Monoclinic Ag3In2GaS6 from first principles

This crystal was modelled from AgAlS2 (P3m1) by replacing Al by Ga, then relaxing it anew from a structure of space group R-3m, then replacing 66.7% of the Ga by In in an ordered pattern.

How was it computed?
Structure relaxed by r2SCAN in our DFT code. Also run on that structure: G0W0@HSE06 (VASP). Relaxed separately: PBEsol (our DFT code).

Computing times, on virtual CPUs of a shared AMD EPYC server
Method | k-points | One run
r2SCAN (our DFT code) | 5×5×4 | 91 s on 1 CPU
PBEsol (our DFT code) | 5×5×4 | 66 s on 1 CPU
PBE0 (our DFT code) | 3×3×2 | 85 s on 1 CPU
HSE06 (our DFT code) | 3×3×2 | 78 s on 1 CPU
G0W0@HSE06 (VASP) | 2×2×2 | not given
evGW0@r2SCAN (VASP) | 2×2×2 | not given
One run is the wall time to compute the 12-atom cell from scratch, at fixed geometry with those k-points, plus any analysis of its bands, orbitals and charges, which differs between methods.

The G0W0@HSE06 k-mesh misses a band edge, which was reached by a step of 0.08 eV along the r2SCAN bands. The formation energy's elemental references include the S8 molecule.

Where are the atoms?
The crystal is monoclinic (C2/m). Its primitive cell in extended XYZ format, in Å:
12
Lattice="5.6308 -3.251 -0.0908 5.6484 3.2813 -0.0454 -1.9652 1.1346 7.449" pbc="T T T"
In 7.478 2.218 3.634
In 5.596 -1.043 3.634
Ga 3.721 2.213 3.679
S 5.488 3.256 2.303
S 3.701 0.162 2.303
S 7.549 0.003 2.251
S 5.525 1.172 5.016
S 9.373 1.013 4.964
S 1.955 1.17 5.055
Ag 5.525 3.068 -0.045
Ag 3.883 0.224 -0.045
Ag 7.519 0.02 -0.091

What does the calculation predict?
Property | r2SCAN | G0W0@HSE06 | PBEsol
Band gap (eV) | 1.38 | 2.29 | 0.90
Formation energy (eV/atom) | −0.529 | n/a | −0.390
Volume per atom (Å³) | 22.77 | n/a | 22.33
Harmonic-mean electron mass (m_e) | 0.191 | n/a | 0.167

In r2SCAN the gap is indirect; the valence edge is mainly S p. The self-consistent evGW0@r2SCAN in the program VASP gives a band gap of 2.15 eV.

What is known of its stability?
At 0 K, r2SCAN finds a vibration that is very soft or unstable. Its r2SCAN energy of mixing from AgGaS2 and AgInS2 in the R-3m structure is +7 meV/atom.